Relaxed structures: Zr2Fe3Rh

One point defect at a time was put into Zr2Fe3Rh: Fe vacancy; Zr-on-Fe antisite. The perfect cell has 36 atoms. Its lattice was held, and the atoms relaxed.

Zr2Fe3Rh (P63/mmc), spin-polarized, relaxed in PBEsol (doubtful):
{"group": "P6_3/mmc", "cell": {"a": 4.86, "c": 8.356}, "sites": [["Fe", "6h", 0.172, 0.344, 0.75], ["Rh", "2a", 0, 0, 0], ["Zr", "4f", "1/3", "2/3", 0.0684]]}

A neutral Fe vacancy in Zr2Fe3Rh (P63/mmc), 36-atom cell, spin-polarized, relaxed in PBEsol (doubtful):
{"group": "Amm2", "cell": {"a": 8.356, "b": 14.581, "c": 8.418}, "sites": [["Fe", "2a", 0, 0, 0.1662], ["Fe", "4d", 0, 0.0805, 0.9203], ["Fe", "4d", 0, 0.0859, 0.4186], ["Fe", "4d", 0, 0.1664, 0.6611], ["Fe", "4d", 0, 0.2477, 0.4193], ["Fe", "4e", 0.5, 0.0775, 0.7497], ["Fe", "4e", 0.5, 0.0852, 0.2469], ["Fe", "4e", 0.5, 0.1667, 0.0043], ["Fe", "4e", 0.5, 0.2471, 0.2455], ["Rh", "4c", 0.2552, 0, 0.3354], ["Rh", "8f", 0.2517, 0.1666, 0.8335], ["Zr", "4c", 0.1791, 0, 0.6686], ["Zr", "4c", 0.3178, 0, 0.9996], ["Zr", "8f", 0.1815, 0.1683, 0.1653], ["Zr", "8f", 0.3183, 0.1648, 0.4987]]}

A neutral Zr-on-Fe antisite in Zr2Fe3Rh (P63/mmc), 36-atom cell, spin-polarized, relaxed in PBEsol (doubtful):
{"group": "Amm2", "cell": {"a": 8.356, "b": 14.581, "c": 8.418}, "sites": [["Fe", "2a", 0, 0, 0.1581], ["Fe", "4d", 0, 0.0814, 0.9197], ["Fe", "4d", 0, 0.086, 0.4208], ["Fe", "4d", 0, 0.1675, 0.6622], ["Fe", "4d", 0, 0.2472, 0.4198], ["Fe", "4e", 0.5, 0.0843, 0.7561], ["Fe", "4e", 0.5, 0.0897, 0.2392], ["Fe", "4e", 0.5, 0.1675, 0.0038], ["Fe", "4e", 0.5, 0.2481, 0.2461], ["Rh", "4c", 0.2432, 0, 0.3301], ["Rh", "8f", 0.2489, 0.1664, 0.8326], ["Zr", "2b", 0.5, 0, 0.504], ["Zr", "4c", 0.1759, 0, 0.6707], ["Zr", "4c", 0.3186, 0, 0.9994], ["Zr", "8f", 0.18, 0.1651, 0.1673], ["Zr", "8f", 0.312, 0.1734, 0.5007]]}
